Relaxed structures: CuGaS2

Films of CuGaS2 with (100) faces were cut to different thicknesses. Each has the bulk's composition, and bare surfaces. Indices refer to the conventional cell of the ordered crystal (Pmn21). On the cubic axes of the simpler crystal in which Cu and Ga aren't told apart, (100) is of the type {110}. The in-plane lattice was held at the bulk's, and all atoms relaxed.

CuGaS2 (Pmn21), relaxed in PBE:
{"group": "Pmn2_1", "cell": {"a": 3.827, "b": 7.577, "c": 5.361}, "sites": [["Cu", "2a", 0, 0.3794, 0.8918], ["Ga", "2a", 0, 0.8607, 0.8564], ["S", "2a", 0, 0.1295, 0.6272], ["S", "2a", 0, 0.6173, 0.6247]]}

CuGaS2 (Pmn21), relaxed in r2SCAN+D3(BJ)-ATM:
{"group": "Pmn2_1", "cell": {"a": 3.763, "b": 7.47, "c": 5.284}, "sites": [["Cu", "2a", 0, 0.3769, 0.8895], ["Ga", "2a", 0, 0.8601, 0.8578], ["S", "2a", 0, 0.1275, 0.6268], ["S", "2a", 0, 0.6178, 0.6259]]}

The (100) surface of CuGaS2 (Pmn21), 3.8 Å film, relaxed in PBE:
8
Lattice="7.5789 0 0 0 5.3605 0 0 0 14.8869" pbc="T T F"
S 3.028 0.957 6.236
S 6.636 0.806 6.487
Ga 1.121 1.619 7.087
Cu 4.835 1.979 7.196
Cu 2.744 4.659 7.691
Ga 6.458 4.299 7.8
S 0.943 3.486 8.4
S 4.551 3.637 8.651

The (100) surface of CuGaS2 (Pmn21), 3.8 Å film, relaxed in r2SCAN+D3(BJ)-ATM:
8
Lattice="7.4701 0 0 0 5.2832 0 0 0 14.8869" pbc="T T F"
S 3.002 0.964 6.228
S 6.551 0.776 6.497
Ga 1.118 1.564 7.105
Cu 4.795 1.979 7.209
Cu 2.675 4.621 7.678
Ga 6.352 4.205 7.782
S 0.919 3.418 8.39
S 4.468 3.605 8.659

The (100) surface of CuGaS2 (Pmn21), 5.7 Å film, relaxed in PBE:
12
Lattice="7.5789 0 0 0 5.3605 0 0 0 16.7739" pbc="T T F"
S 2.906 0.723 6.218
S 6.621 0.672 6.442
Ga 1.037 1.641 6.877
Cu 4.715 1.807 7.009
S 1.005 3.444 8.387
S 4.595 3.584 8.387
Ga 6.514 4.744 8.387
Cu 2.941 5.343 8.387
Cu 4.715 1.807 9.765
Ga 1.037 1.641 9.897
S 6.621 0.672 10.332
S 2.906 0.723 10.555

The (100) surface of CuGaS2 (Pmn21), 5.7 Å film, relaxed in r2SCAN+D3(BJ)-ATM:
12
Lattice="7.4701 0 0 0 5.2832 0 0 0 16.7739" pbc="T T F"
S 2.866 0.704 6.227
S 6.535 0.661 6.467
Ga 1.033 1.613 6.902
Cu 4.645 1.789 7.032
S 0.99 3.396 8.387
S 4.521 3.547 8.387
Ga 6.423 4.677 8.387
Cu 2.866 5.263 8.387
Cu 4.645 1.789 9.741
Ga 1.033 1.613 9.872
S 6.535 0.661 10.307
S 2.866 0.704 10.547

The (100) surface of CuGaS2 (Pmn21), 7.5 Å film, relaxed in PBE:
16
Lattice="7.5789 0 0 0 5.3605 0 0 0 18.6608" pbc="T T F"
S 3.012 0.736 6.128
S 6.733 0.68 6.426
Ga 1.182 1.555 7.001
Cu 4.804 1.758 6.991
Cu 2.949 5.14 8.207
Ga 6.57 4.674 8.252
S 1.029 3.404 8.43
S 4.673 3.495 8.398
S 6.55 0.724 10.231
S 2.906 0.815 10.263
Ga 1.009 1.994 10.408
Cu 4.63 2.459 10.454
Ga 6.397 4.235 11.66
Cu 2.775 4.438 11.67
S 0.846 3.361 12.235
S 4.567 3.416 12.533

The (100) surface of CuGaS2 (Pmn21), 7.5 Å film, relaxed in r2SCAN+D3(BJ)-ATM:
16
Lattice="7.4701 0 0 0 5.2832 0 0 0 18.6608" pbc="T T F"
S 2.976 0.718 6.143
S 6.652 0.673 6.46
Ga 1.184 1.524 7.036
Cu 4.737 1.735 7.031
Cu 2.882 5.064 8.214
Ga 6.479 4.612 8.259
S 1.011 3.353 8.444
S 4.605 3.455 8.415
S 6.459 0.711 10.217
S 2.865 0.813 10.246
Ga 0.991 1.97 10.402
Cu 4.588 2.423 10.447
Ga 6.286 4.166 11.624
Cu 2.733 4.376 11.63
S 0.818 3.315 12.201
S 4.494 3.36 12.518
